Relaxed structures: MgYAgCu

One point defect at a time was put into MgYAgCu: Mg vacancy; Ag vacancy. The perfect cell has 32 atoms. Its lattice was held, and the atoms relaxed.

MgYAgCu (F-43m), relaxed in PBEsol:
{"group": "F-43m", "cell": {"a": 6.742}, "sites": [["Ag", "4c", 0.25, 0.25, 0.25], ["Cu", "4d", 0.25, 0.25, 0.75], ["Mg", "4b", 0, 0, 0.5], ["Y", "4a", 0, 0, 0]]}

MgYAgCu (F-43m), relaxed in r2SCAN+SOC:
{"group": "F-43m", "cell": {"a": 6.804}, "sites": [["Ag", "4c", 0.25, 0.25, 0.25], ["Cu", "4d", 0.25, 0.25, 0.75], ["Mg", "4b", 0, 0, 0.5], ["Y", "4a", 0, 0, 0]]}

A neutral Mg vacancy in MgYAgCu (F-43m), 32-atom cell, relaxed in r2SCAN:
{"group": "F-43m", "cell": {"a": 13.61}, "sites": [["Ag", "16e", 0.1218, 0.1218, 0.8782], ["Ag", "16e", 0.127, 0.127, 0.373], ["Cu", "16e", 0.1195, 0.1195, 0.6195], ["Cu", "16e", 0.1272, 0.1272, 0.1272], ["Mg", "4c", 0.25, 0.25, 0.25], ["Mg", "24f", 0, 0, 0.2508], ["Y", "4a", 0, 0, 0], ["Y", "4b", 0, 0, 0.5], ["Y", "24g", 0.0052, 0.25, 0.75]]}

A neutral Mg vacancy in MgYAgCu (F-43m), 32-atom cell, relaxed in PBEsol:
{"group": "F-43m", "cell": {"a": 13.483}, "sites": [["Ag", "16e", 0.1223, 0.1223, 0.8777], ["Ag", "16e", 0.1269, 0.1269, 0.3731], ["Cu", "16e", 0.1201, 0.1201, 0.6201], ["Cu", "16e", 0.1272, 0.1272, 0.1272], ["Mg", "4c", 0.25, 0.25, 0.25], ["Mg", "24f", 0, 0, 0.2507], ["Y", "4a", 0, 0, 0], ["Y", "4b", 0, 0, 0.5], ["Y", "24g", 0.0051, 0.25, 0.75]]}

A neutral Mg vacancy in MgYAgCu (F-43m), 32-atom cell, relaxed in r2SCAN+SOC:
{"group": "F-43m", "cell": {"a": 13.608}, "sites": [["Ag", "16e", 0.1218, 0.1218, 0.8782], ["Ag", "16e", 0.127, 0.127, 0.373], ["Cu", "16e", 0.1196, 0.1196, 0.6196], ["Cu", "16e", 0.1272, 0.1272, 0.1272], ["Mg", "4c", 0.25, 0.25, 0.25], ["Mg", "24f", 0, 0, 0.2508], ["Y", "4a", 0, 0, 0], ["Y", "4b", 0, 0, 0.5], ["Y", "24g", 0.0053, 0.25, 0.75]]}

A neutral Ag vacancy in MgYAgCu (F-43m), 32-atom cell, relaxed in r2SCAN:
{"group": "F-43m", "cell": {"a": 13.61}, "sites": [["Ag", "4b", 0, 0, 0.5], ["Ag", "24g", 0.0061, 0.25, 0.25], ["Cu", "4c", 0.25, 0.25, 0.25], ["Cu", "4d", 0.25, 0.25, 0.75], ["Cu", "24f", 0, 0, 0.2547], ["Mg", "16e", 0.1267, 0.1267, 0.3733], ["Mg", "16e", 0.1298, 0.1298, 0.8702], ["Y", "16e", 0.1153, 0.1153, 0.1153], ["Y", "16e", 0.125, 0.125, 0.625]]}

A neutral Ag vacancy in MgYAgCu (F-43m), 32-atom cell, relaxed in PBEsol:
{"group": "F-43m", "cell": {"a": 13.483}, "sites": [["Ag", "4b", 0, 0, 0.5], ["Ag", "24g", 0.0059, 0.25, 0.25], ["Cu", "4c", 0.25, 0.25, 0.25], ["Cu", "4d", 0.25, 0.25, 0.75], ["Cu", "24f", 0, 0, 0.2549], ["Mg", "16e", 0.1265, 0.1265, 0.3735], ["Mg", "16e", 0.1291, 0.1291, 0.8709], ["Y", "16e", 0.1157, 0.1157, 0.1157], ["Y", "16e", 0.1252, 0.1252, 0.6252]]}

A neutral Ag vacancy in MgYAgCu (F-43m), 32-atom cell, relaxed in r2SCAN+SOC:
{"group": "F-43m", "cell": {"a": 13.608}, "sites": [["Ag", "4b", 0, 0, 0.5], ["Ag", "24g", 0.006, 0.25, 0.25], ["Cu", "4c", 0.25, 0.25, 0.25], ["Cu", "4d", 0.25, 0.25, 0.75], ["Cu", "24f", 0, 0, 0.2547], ["Mg", "16e", 0.1269, 0.1269, 0.3731], ["Mg", "16e", 0.1299, 0.1299, 0.8701], ["Y", "16e", 0.1153, 0.1153, 0.1153], ["Y", "16e", 0.125, 0.125, 0.625]]}
